Crystal record: HgCdSTe (P-4m2)

HgCdSTe was built from HgZnSTe (P-4m2; itself made from ZnS by substitution) by replacing Zn by Cd.

The DFT code relaxed the cell in PBE, with the DFT code's soft PAW datasets, plane waves to 420 eV, Gaussian smearing of 0.1 eV. That geometry also served for the hybrid HSE06. A copy was also relaxed with the machine-learned potential MACE-MPA-0.

Computing times, on virtual CPUs of a shared Intel Xeon (Granite Rapids) server
Method | k-points | One run
PBE | 9×9×3 | 4 min on 1 CPU
r2SCAN | 9×9×3 | 59 s on 1 CPU
HSE06 | 5×5×2 | 3.2 min on 2 CPUs
MACE-MPA-0 | n/a | under 1 s on 1 CPU
One run is the wall time to compute the 8-atom cell from scratch, at fixed geometry with those k-points, plus any analysis of its bands, orbitals and charges, which differs between methods.

Spin-orbit coupling is left out of the properties listed below, though the crystal holds Hg and Te. The formation energy's elemental references include the S8 molecule.

The crystal is tetragonal (P-4m2). Its primitive cell in JSON:
{"lattice_angstrom": [[4.4587, 0.0, 0.0], [0.0, 4.4587, 0.0], [0.0, 0.0, 12.5733]], "species": ["S", "S", "Cd", "Cd", "Te", "Te", "Hg", "Hg"], "fractional": [[0.5, 0.5, 0.247], [0.5, 0.5, 0.753], [0.5, 0.0, 0.8616], [0.0, 0.5, 0.1384], [0.0, 0.0, 0.5], [0.0, 0.0, 0.0], [0.5, 0.0, 0.3603], [0.0, 0.5, 0.6397]]}

Property | Method and value
Band gap (eV) | PBE gives 0.00, HSE06 gives 0.50
Formation energy (eV/atom) | PBE gives −0.325, MACE-MPA-0 gives −0.331
Volume per atom (Å³) | PBE gives 31.24, MACE-MPA-0 gives 31.56
Bulk modulus (GPa) | PBE gives 42, MACE-MPA-0 gives 38
Shear modulus (GPa) | PBE gives 13, MACE-MPA-0 gives 13

It has no band gap in PBE.

At 0 K, PBE finds no imaginary vibration at the zone centre.